Relaxed structures: In5P3As2

In In5P3As2, every In atom was replaced by Al or Ga. Each began in the structure of In5P3As2, and the atoms and the lattice relaxed within its symmetry.

In5P3As2 (I-4m2), relaxed in PBEsol+D3(BJ) (SIESTA):
{"group": "I-4m2", "cell": {"a": 4.206, "c": 29.64}, "sites": [["As", "4f", 0, 0.5, 0.0521], ["In", "2a", 0, 0, 0], ["In", "4e", 0, 0, 0.2015], ["In", "4e", 0, 0, 0.3957], ["P", "2c", 0, 0.5, 0.25], ["P", "4f", 0, 0.5, 0.6529]]}

Al5P3As2 (I-4m2), relaxed in PBE (VASP):
{"group": "I-4m2", "cell": {"a": 3.959, "c": 27.939}, "sites": [["Al", "2b", 0, 0, 0.5], ["Al", "4e", 0, 0, 0.1046], ["Al", "4e", 0, 0, 0.2984], ["As", "4f", 0, 0.5, 0.5523], ["P", "2d", 0, 0.5, 0.75], ["P", "4f", 0, 0.5, 0.1531]]}

Al5P3As2 (I-4m2), relaxed in PBEsol+D3(BJ) (SIESTA):
{"group": "I-4m2", "cell": {"a": 3.916, "c": 27.618}, "sites": [["Al", "2a", 0, 0, 0], ["Al", "4e", 0, 0, 0.2016], ["Al", "4e", 0, 0, 0.3954], ["As", "4f", 0, 0.5, 0.0523], ["P", "2c", 0, 0.5, 0.25], ["P", "4f", 0, 0.5, 0.6531]]}

Ga5P3As2 (I-4m2), relaxed in PBE (VASP):
{"group": "I-4m2", "cell": {"a": 3.963, "c": 27.963}, "sites": [["As", "4f", 0, 0.5, 0.5523], ["Ga", "2b", 0, 0, 0.5], ["Ga", "4e", 0, 0, 0.1046], ["Ga", "4e", 0, 0, 0.2984], ["P", "2d", 0, 0.5, 0.75], ["P", "4f", 0, 0.5, 0.1531]]}

Ga5P3As2 (I-4m2), relaxed in PBEsol+D3(BJ) (SIESTA):
{"group": "I-4m2", "cell": {"a": 3.901, "c": 27.524}, "sites": [["As", "4f", 0, 0.5, 0.0523], ["Ga", "2a", 0, 0, 0], ["Ga", "4e", 0, 0, 0.2016], ["Ga", "4e", 0, 0, 0.3954], ["P", "2c", 0, 0.5, 0.25], ["P", "4f", 0, 0.5, 0.6531]]}

Ga5P3As2 (I-4m2), held on the lattice of In5P3As2, relaxed in PBE (VASP):
{"group": "I-4m2", "cell": {"a": 4.282, "c": 30.205}, "sites": [["As", "4f", 0, 0.5, 0.0523], ["Ga", "2a", 0, 0, 0], ["Ga", "4e", 0, 0, 0.2016], ["Ga", "4e", 0, 0, 0.3955], ["P", "2c", 0, 0.5, 0.25], ["P", "4f", 0, 0.5, 0.6531]]}

Ga5P3As2 (I-4m2), held on the lattice of In5P3As2, relaxed in PBEsol+D3(BJ) (SIESTA):
{"group": "I-4m2", "cell": {"a": 4.206, "c": 29.64}, "sites": [["As", "4f", 0, 0.5, 0.0522], ["Ga", "2a", 0, 0, 0], ["Ga", "4e", 0, 0, 0.2016], ["Ga", "4e", 0, 0, 0.3956], ["P", "2c", 0, 0.5, 0.25], ["P", "4f", 0, 0.5, 0.653]]}
